Relaxed structures: CaMgSi2O6

In CaMgSi2O6, one Mg atom in 4 was replaced by Cu, Zn or Bi. All runs used one cell of 40 atoms, in which the atoms and the lattice relaxed.

CaMgSi2O6 (C2/c), relaxed in PBEsol (VASP):
{"group": "C2/c", "cell": {"a": 9.776, "b": 8.898, "c": 5.266, "beta": 105.99}, "sites": [["Ca", "4e", 0, 0.301, 0.25], ["Mg", "4e", 0, 0.0909, 0.75], ["O", "8f", 0.1146, 0.0884, 0.1423], ["O", "8f", 0.1378, 0.2478, 0.6776], ["O", "8f", 0.1486, 0.482, 0.003], ["Si", "8f", 0.2137, 0.4057, 0.7691]]}

Cu substituting for Mg in CaMgSi2O6 (C2/c), 1 in 4, spin-polarized, relaxed in PBEsol (VASP):
{"group": "C2", "cell": {"a": 12.177, "b": 8.939, "c": 9.812, "beta": 124.28}, "sites": [["Ca", "2a", 0, 0.0736, 0], ["Ca", "2b", 0, 0.5749, 0.5], ["Ca", "4c", 0.2462, 0.6754, 0.2489], ["Cu", "2a", 0, 0.4672, 0], ["Mg", "2b", 0, 0.967, 0.5], ["Mg", "4c", 0.2483, 0.2836, 0.2505], ["O", "4c", 0.0345, 0.6249, 0.1796], ["O", "4c", 0.0391, 0.1226, 0.6734], ["O", "4c", 0.0548, 0.2789, 0.1718], ["O", "4c", 0.0558, 0.7902, 0.6675], ["O", "4c", 0.1215, 0.8951, 0.271], ["O", "4c", 0.1215, 0.3932, 0.7696], ["O", "4c", 0.1278, 0.3543, 0.4803], ["O", "4c", 0.1297, 0.8593, 0.977], ["O", "4c", 0.1887, 0.4633, 0.0771], ["O", "4c", 0.1975, 0.9635, 0.5821], ["O", "4c", 0.213, 0.6257, 0.5759], ["O", "4c", 0.217, 0.1277, 0.0769], ["Si", "4c", 0.0101, 0.2783, 0.2984], ["Si", "4c", 0.0124, 0.7836, 0.7951], ["Si", "4c", 0.2355, 0.4705, 0.9505], ["Si", "4c", 0.2404, 0.9687, 0.4537]]}

Zn substituting for Mg in CaMgSi2O6 (C2/c), 1 in 4, relaxed in PBEsol (VASP):
{"group": "C2", "cell": {"a": 12.25, "b": 8.906, "c": 9.793, "beta": 124.27}, "sites": [["Ca", "2a", 0, 0.0739, 0], ["Ca", "2b", 0, 0.5745, 0.5], ["Ca", "4c", 0.2495, 0.6755, 0.25], ["Mg", "2b", 0, 0.9663, 0.5], ["Mg", "4c", 0.2495, 0.2842, 0.25], ["O", "4c", 0.0367, 0.1231, 0.6734], ["O", "4c", 0.0369, 0.6229, 0.1778], ["O", "4c", 0.0543, 0.7876, 0.6683], ["O", "4c", 0.0545, 0.284, 0.1699], ["O", "4c", 0.1231, 0.8935, 0.272], ["O", "4c", 0.1233, 0.3929, 0.7722], ["O", "4c", 0.1266, 0.8565, 0.9782], ["O", "4c", 0.1266, 0.3569, 0.4783], ["O", "4c", 0.1964, 0.9635, 0.5813], ["O", "4c", 0.1982, 0.4634, 0.0829], ["O", "4c", 0.2134, 0.627, 0.576], ["O", "4c", 0.214, 0.1268, 0.0767], ["Si", "4c", 0.0096, 0.2804, 0.2964], ["Si", "4c", 0.0099, 0.7817, 0.7952], ["Si", "4c", 0.2404, 0.4691, 0.9536], ["Si", "4c", 0.2406, 0.9694, 0.4542], ["Zn", "2a", 0, 0.4684, 0]]}

Bi substituting for Mg in CaMgSi2O6 (C2/c), 1 in 4, spin-polarized, relaxed in PBEsol (VASP):
{"group": "C2", "cell": {"a": 12.349, "b": 9.277, "c": 9.838, "beta": 123.52}, "sites": [["Bi", "2b", 0, 0.7186, 0.5], ["Ca", "2a", 0, 0.8307, 0], ["Ca", "2b", 0, 0.3174, 0.5], ["Ca", "4c", 0.2324, 0.4256, 0.226], ["Mg", "2a", 0, 0.214, 0], ["Mg", "4c", 0.2409, 0.024, 0.2408], ["O", "4c", 0.0267, 0.3777, 0.1565], ["O", "4c", 0.0482, 0.0409, 0.1648], ["O", "4c", 0.0583, 0.903, 0.6894], ["O", "4c", 0.068, 0.5047, 0.6835], ["O", "4c", 0.1154, 0.1149, 0.4695], ["O", "4c", 0.1213, 0.6144, 0.9709], ["O", "4c", 0.1283, 0.161, 0.7784], ["O", "4c", 0.1295, 0.6225, 0.2909], ["O", "4c", 0.1976, 0.2096, 0.0824], ["O", "4c", 0.2037, 0.876, 0.062], ["O", "4c", 0.2226, 0.3642, 0.5905], ["O", "4c", 0.2261, 0.7111, 0.6087], ["Si", "4c", 0.0009, 0.0487, 0.7128], ["Si", "4c", 0.0119, 0.5258, 0.7973], ["Si", "4c", 0.2464, 0.2236, 0.9606], ["Si", "4c", 0.2468, 0.7121, 0.4589]]}
